Hexagonal EuCuCd4 from first principles

The starting structure is that of Mg4LaCu (P-62m), with La replaced by Eu, and Mg replaced by Cd.

Method
VASP relaxed the atoms and the lattice in PBE+U, with PBE PAW potentials (Cu, Cd, Eu), a 520 eV cutoff, Gaussian smearing of 0.1 eV, U = 6 eV on Eu f and 3×3×6 k-points along the computed cell's own vectors. The spins are collinear and spin–orbit coupling is left out, so no moment has an orbital part. An atom's moment is the part within a sphere round it, so the atoms' moments needn't add up to the cell's. In a test, a search of spin orders like the one below ended with antiparallel spins for three in four known antiferromagnets, and with parallel ones for seven in eight ferromagnets.

Computing times, on virtual CPUs of a shared Intel Xeon server
Method | k-points | Work | Runs | Total CPU time
PBE+U (VASP) | 3×3×6 | 1 cell of 18 atoms, relaxed | 5 | 20 h
A total includes any relaxation, mostly from another method's geometry, and further runs for band edges, spin states, other properties or references, whose cells and meshes can differ.

The PBE+U formation energy is against the pure elements, each relaxed by the same method, and has no fitted corrections. In a test on known compounds, such values lay typically 0.05 eV per atom from measured enthalpies, and over 0.18 in one case of ten. It doesn't show whether the crystal is stable against other compounds.

Structure
The crystal is hexagonal (P-62m). Its 18-atom cell in JSON:
{"lattice_angstrom": [[10.4676, 0.0, 0.0], [-5.2338, 9.0652, 0.0], [0.0, 0.0, 4.424]], "species": ["Cu", "Cu", "Cu", "Cd", "Cd", "Cd", "Cd", "Cd", "Cd", "Cd", "Cd", "Cd", "Cd", "Cd", "Cd", "Eu", "Eu", "Eu"], "fractional": [[0.0, 0.0, 0.0], [0.6667, 0.3333, 0.0], [0.3333, 0.6667, 0.0], [0.5223, 0.8141, 0.5], [0.2918, 0.4777, 0.5], [0.4777, 0.2918, 0.5], [0.7082, 0.1859, 0.5], [0.831, 0.831, 0.5], [0.0, 0.169, 0.5], [0.169, 0.0, 0.5], [0.1859, 0.7082, 0.5], [0.0, 0.7385, 0.0], [0.8141, 0.5223, 0.5], [0.2615, 0.2615, 0.0], [0.7385, 0.0, 0.0], [0.0, 0.406, 0.0], [0.406, 0.0, 0.0], [0.594, 0.594, 0.0]]}

Spin moments in μB, in the same order of atoms:
PBE+U: 0.00 0.02 0.02 0.01 0.01 0.01 0.01 0.01 0.01 0.01 0.01 0.01 0.01 0.01 0.01 6.76 6.76 6.76

Results
Net spin moment of the 18-atom cell: PBE+U gives 22.24 μB
Formation energy: PBE+U gives −0.182 eV/atom
Volume: PBE+U gives 23.32 Å³ per atom

In PBE+U the state given has parallel spins, and no gap or one of under 0.1 eV. Its spins started with sizes of 7 μB on Eu. The crystal was first relaxed from a start with parallel spins, and one other pattern of signs was then tried at that geometry. The first state is the one given. The other had antiparallel spins that don't cancel, with a net moment of 7.48 μB for this cell, and lay 10 meV per atom of Eu above it. So small a difference leaves the true order open. The relaxation kept the symmetry of the atoms and their starting spins. Any distortions of under 0.02 Å were then averaged out.